Orthorhombic Mo4C3 from first principles

This crystal was built from V4C3 (Cmmm) by replacing V by Mo.

r2SCAN: meta-GGA DFT (our DFT code), gave the structure
HSE06: hybrid DFT (our DFT code), at the r2SCAN geometry
PBEsol: plane-wave DFT (our DFT code), relaxed for itself
PET-MAD-S 1.6: machine-learned potential, relaxed for itself

Computing times, on virtual CPUs of a shared AMD EPYC server
Method | k-points | One run
r2SCAN (our DFT code) | 9×9×14 | 68 s on 1 CPU
PBEsol (our DFT code) | 9×9×14 | 48 s on 1 CPU
SCAN+rVV10 (VASP) | 9×9×14 | not given
r2SCAN+SOC (our DFT code) | 9×9×14 | 68 s on 2 CPUs
HSE06 (our DFT code) | 7×7×11 | 50 s on 4 CPUs
PET-MAD-S 1.6 | n/a | under 1 s on 1 CPU
One run is the wall time to compute the 7-atom cell from scratch, at fixed geometry with those k-points, plus any analysis of its bands, orbitals and charges, which differs between methods.

The formation energy's elemental references include diamond-cubic C. HSE06 tends to make a metal's bands too wide and its moments too large, so a GGA is often nearer to measurement. The density of states is a broadened average over interpolated bands, and can be 20% or more from the value at the Fermi level itself.

The crystal is orthorhombic (Cmmm). Its primitive cell in fractional coordinates:
a, b, c = 5.24, 5.24, 3.018 Å; α, β, γ = 90°, 90°, 109.53°
C 0.5 0.5 0.5
C 0 0.5 0
C 0.5 0 0
Mo 0.2398 0.2398 0
Mo 0.7602 0.7602 0
Mo 0.765 0.235 0.5
Mo 0.235 0.765 0.5

Formation energy (eV/atom): r2SCAN gives −0.064, PBEsol gives −0.089, PET-MAD-S 1.6 gives −0.044
Volume per atom (Å³): r2SCAN gives 11.16, PBEsol gives 10.96, PET-MAD-S 1.6 gives 11.09
Bulk modulus (GPa): PBEsol gives 339, PET-MAD-S 1.6 gives 304
Density of states at E_F (states/eV per atom): r2SCAN gives 0.41, HSE06 gives 0.32, PBEsol gives 0.42
Shear modulus (GPa): PBEsol gives 195, PET-MAD-S 1.6 gives 150
Debye temperature from elasticity (K): PBEsol gives 690, PET-MAD-S 1.6 gives 609

It has no band gap in r2SCAN, and the states at the Fermi level are mainly Mo d. It has none in HSE06 either.

At 0 K, PBEsol in the program GPAW finds no imaginary vibration at the zone centre, though PET-MAD-S 1.6 finds it unstable, with imaginary vibration in a supercell of 56 atoms (down to 126i cm⁻¹).